Relaxed structures: C6H4S4

Hydrostatic pressure was applied to C6H4S4. The atoms and the lattice relaxed at each pressure.

C6H4S4 (P21/c), relaxed in r2SCAN+D3(BJ):
{"group": "P2_1/c", "cell": {"a": 7.257, "b": 3.894, "c": 13.666, "beta": 100.82}, "sites": [["C", "4e", 0.069, 0.5751, 0.5332], ["C", "4e", 0.2669, 0.646, 0.1888], ["C", "4e", 0.3822, 0.6696, 0.1234], ["H", "4e", 0.3048, 0.5366, 0.2624], ["H", "4e", 0.4745, 0.0788, 0.3638], ["S", "4e", 0.0384, 0.7077, 0.6519], ["S", "4e", 0.2931, 0.6538, 0.5075]]}

C6H4S4 (P21/c), relaxed in rVV10:
{"group": "P2_1/c", "cell": {"a": 7.275, "b": 3.918, "c": 13.6, "beta": 101.03}, "sites": [["C", "4e", 0.0693, 0.5763, 0.5333], ["C", "4e", 0.2698, 0.6408, 0.1904], ["C", "4e", 0.385, 0.6659, 0.1243], ["H", "4e", 0.3085, 0.5304, 0.2648], ["H", "4e", 0.471, 0.0753, 0.3631], ["S", "4e", 0.039, 0.7136, 0.6534], ["S", "4e", 0.2948, 0.6546, 0.5068]]}

C6H4S4 (P21/c), at 2 GPa, relaxed in r2SCAN+D3(BJ):
{"group": "P2_1/c", "cell": {"a": 7.073, "b": 3.703, "c": 13.229, "beta": 100.85}, "sites": [["C", "4e", 0.07, 0.5813, 0.534], ["C", "4e", 0.2705, 0.6256, 0.1942], ["C", "4e", 0.3894, 0.6509, 0.1272], ["H", "4e", 0.3092, 0.5113, 0.2703], ["H", "4e", 0.4637, 0.0553, 0.3591], ["S", "4e", 0.0359, 0.7251, 0.6552], ["S", "4e", 0.2986, 0.6655, 0.5073]]}

C6H4S4 (P21/c), at 2 GPa, relaxed in rVV10:
{"group": "P2_1/c", "cell": {"a": 7.112, "b": 3.737, "c": 13.219, "beta": 101.09}, "sites": [["C", "4e", 0.0701, 0.5823, 0.534], ["C", "4e", 0.2721, 0.6201, 0.1952], ["C", "4e", 0.3907, 0.6466, 0.1277], ["H", "4e", 0.3112, 0.5041, 0.2716], ["H", "4e", 0.4623, 0.0503, 0.3588], ["S", "4e", 0.0362, 0.7303, 0.6561], ["S", "4e", 0.2993, 0.6662, 0.5067]]}

C6H4S4 (P21/c), at 4 GPa, relaxed in r2SCAN+D3(BJ):
{"group": "P2_1/c", "cell": {"a": 6.97, "b": 3.596, "c": 12.984, "beta": 100.86}, "sites": [["C", "4e", 0.0705, 0.5851, 0.5345], ["C", "4e", 0.2717, 0.6125, 0.1972], ["C", "4e", 0.3929, 0.6387, 0.1292], ["H", "4e", 0.3106, 0.0049, 0.7746], ["H", "4e", 0.4584, 0.0396, 0.3565], ["S", "4e", 0.034, 0.7359, 0.6569], ["S", "4e", 0.3013, 0.673, 0.5071]]}

C6H4S4 (P21/c), at 4 GPa, relaxed in rVV10:
{"group": "P2_1/c", "cell": {"a": 7.012, "b": 3.634, "c": 12.993, "beta": 101.1}, "sites": [["C", "4e", 0.0705, 0.586, 0.5345], ["C", "4e", 0.2732, 0.6085, 0.1979], ["C", "4e", 0.3939, 0.6357, 0.1297], ["H", "4e", 0.3125, 0.0097, 0.7757], ["H", "4e", 0.4573, 0.0365, 0.3562], ["S", "4e", 0.0341, 0.7406, 0.6576], ["S", "4e", 0.3019, 0.6734, 0.5066]]}

C6H4S4 (P21/c), at 6 GPa, relaxed in r2SCAN+D3(BJ):
{"group": "P2_1/c", "cell": {"a": 6.896, "b": 3.52, "c": 12.806, "beta": 100.89}, "sites": [["C", "4e", 0.0709, 0.5879, 0.5349], ["C", "4e", 0.2725, 0.6028, 0.1993], ["C", "4e", 0.3952, 0.6294, 0.1306], ["H", "4e", 0.3116, 0.0169, 0.7777], ["H", "4e", 0.4548, 0.0275, 0.3547], ["S", "4e", 0.0325, 0.7438, 0.658], ["S", "4e", 0.3032, 0.6786, 0.5069]]}

C6H4S4 (P21/c), at 6 GPa, relaxed in rVV10:
{"group": "P2_1/c", "cell": {"a": 6.94, "b": 3.556, "c": 12.832, "beta": 101.1}, "sites": [["C", "4e", 0.0708, 0.5886, 0.5348], ["C", "4e", 0.2737, 0.5997, 0.1999], ["C", "4e", 0.396, 0.6271, 0.131], ["H", "4e", 0.3131, 0.0208, 0.7786], ["H", "4e", 0.4538, 0.0254, 0.3544], ["S", "4e", 0.0325, 0.7478, 0.6585], ["S", "4e", 0.3036, 0.6788, 0.5064]]}

C6H4S4 (P21/c), at 8 GPa, relaxed in r2SCAN+D3(BJ):
{"group": "P2_1/c", "cell": {"a": 6.84, "b": 3.458, "c": 12.663, "beta": 101.04}, "sites": [["C", "4e", 0.0712, 0.5904, 0.5352], ["C", "4e", 0.273, 0.5932, 0.201], ["C", "4e", 0.3967, 0.6195, 0.1319], ["H", "4e", 0.3121, 0.0291, 0.7803], ["H", "4e", 0.4525, 0.0142, 0.353], ["S", "4e", 0.0315, 0.7498, 0.159], ["S", "4e", 0.3043, 0.6846, 0.5069]]}

C6H4S4 (P21/c), at 8 GPa, relaxed in rVV10:
{"group": "P2_1/c", "cell": {"a": 6.884, "b": 3.497, "c": 12.696, "beta": 101.38}, "sites": [["C", "4e", 0.0711, 0.5915, 0.5351], ["C", "4e", 0.2738, 0.5877, 0.2016], ["C", "4e", 0.397, 0.6142, 0.1324], ["H", "4e", 0.3129, 0.0366, 0.781], ["H", "4e", 0.4523, 0.0077, 0.3526], ["S", "4e", 0.0313, 0.7454, 0.1593], ["S", "4e", 0.3046, 0.6863, 0.5066]]}
